Relaxed structures: Mg2Si

In Mg2Si, one Mg atom in 32 was replaced by Al, Cu or Ag. All runs used one cell of 48 atoms, in which the atoms and the lattice relaxed.

Al substituting for Mg in Mg2Si (Fm-3m), 1 in 32, relaxed in r2SCAN:
{"group": "I-43m", "cell": {"a": 12.645}, "sites": [["Al", "2a", 0, 0, 0], ["Mg", "6b", 0, 0, 0.5], ["Mg", "8c", 0.2496, 0.2496, 0.7504], ["Mg", "12d", 0, 0.25, 0.5], ["Mg", "12e", 0, 0, 0.2509], ["Mg", "24g", 0.0012, 0.2496, 0.2496], ["Si", "8c", 0.1203, 0.1203, 0.8797], ["Si", "24g", 0.1248, 0.3743, 0.6257]]}

Al substituting for Mg in Mg2Si (Fm-3m), 1 in 32, relaxed in PBEsol:
{"group": "I-43m", "cell": {"a": 12.621}, "sites": [["Al", "2a", 0, 0, 0], ["Mg", "6b", 0, 0, 0.5], ["Mg", "8c", 0.2493, 0.2493, 0.7507], ["Mg", "12d", 0, 0.25, 0.5], ["Mg", "12e", 0, 0, 0.2511], ["Mg", "24g", 0.0013, 0.2495, 0.2495], ["Si", "8c", 0.1202, 0.1202, 0.8798], ["Si", "24g", 0.1247, 0.3743, 0.6257]]}

Al substituting for Mg in Mg2Si (Fm-3m), 1 in 32, relaxed in r2SCAN+rVV10:
{"group": "I-43m", "cell": {"a": 12.625}, "sites": [["Al", "2a", 0, 0, 0], ["Mg", "6b", 0, 0, 0.5], ["Mg", "8c", 0.2496, 0.2496, 0.7504], ["Mg", "12d", 0, 0.25, 0.5], ["Mg", "12e", 0, 0, 0.2509], ["Mg", "24g", 0.0012, 0.2496, 0.2496], ["Si", "8c", 0.1203, 0.1203, 0.8797], ["Si", "24g", 0.1248, 0.3743, 0.6257]]}

Cu substituting for Mg in Mg2Si (Fm-3m), 1 in 32, relaxed in r2SCAN:
{"group": "I-43m", "cell": {"a": 12.631}, "sites": [["Cu", "2a", 0, 0, 0], ["Mg", "6b", 0, 0, 0.5], ["Mg", "8c", 0.2493, 0.2493, 0.7507], ["Mg", "12d", 0, 0.25, 0.5], ["Mg", "12e", 0, 0, 0.2428], ["Mg", "24g", 0.0011, 0.2493, 0.7507], ["Si", "8c", 0.1223, 0.1223, 0.8777], ["Si", "24g", 0.1246, 0.1246, 0.3742]]}

Cu substituting for Mg in Mg2Si (Fm-3m), 1 in 32, relaxed in PBEsol:
{"group": "I-43m", "cell": {"a": 12.602}, "sites": [["Cu", "2a", 0, 0, 0], ["Mg", "6b", 0, 0, 0.5], ["Mg", "8c", 0.2488, 0.2488, 0.7512], ["Mg", "12d", 0, 0.25, 0.5], ["Mg", "12e", 0, 0, 0.2434], ["Mg", "24g", 0.001, 0.2491, 0.7509], ["Si", "8c", 0.1214, 0.1214, 0.8786], ["Si", "24g", 0.1247, 0.1247, 0.3742]]}

Cu substituting for Mg in Mg2Si (Fm-3m), 1 in 32, relaxed in r2SCAN+rVV10:
{"group": "I-43m", "cell": {"a": 12.609}, "sites": [["Cu", "2a", 0, 0, 0], ["Mg", "6b", 0, 0, 0.5], ["Mg", "8c", 0.2492, 0.2492, 0.7508], ["Mg", "12d", 0, 0.25, 0.5], ["Mg", "12e", 0, 0, 0.2429], ["Mg", "24g", 0.0011, 0.2493, 0.7507], ["Si", "8c", 0.1222, 0.1222, 0.8778], ["Si", "24g", 0.1247, 0.1247, 0.3742]]}

Ag substituting for Mg in Mg2Si (Fm-3m), 1 in 32, relaxed in r2SCAN:
{"group": "I-43m", "cell": {"a": 12.659}, "sites": [["Ag", "2a", 0, 0, 0], ["Mg", "6b", 0, 0, 0.5], ["Mg", "8c", 0.249, 0.249, 0.249], ["Mg", "12d", 0, 0.25, 0.5], ["Mg", "12e", 0, 0, 0.2431], ["Mg", "24g", 0.0019, 0.25, 0.75], ["Si", "8c", 0.1263, 0.1263, 0.8737], ["Si", "24g", 0.1241, 0.1241, 0.3741]]}

Ag substituting for Mg in Mg2Si (Fm-3m), 1 in 32, relaxed in r2SCAN+rVV10:
{"group": "I-43m", "cell": {"a": 12.637}, "sites": [["Ag", "2a", 0, 0, 0], ["Mg", "6b", 0, 0, 0.5], ["Mg", "8c", 0.249, 0.249, 0.249], ["Mg", "12d", 0, 0.25, 0.5], ["Mg", "12e", 0, 0, 0.2431], ["Mg", "24g", 0.0019, 0.25, 0.75], ["Si", "8c", 0.1262, 0.1262, 0.8738], ["Si", "24g", 0.1241, 0.1241, 0.374]]}
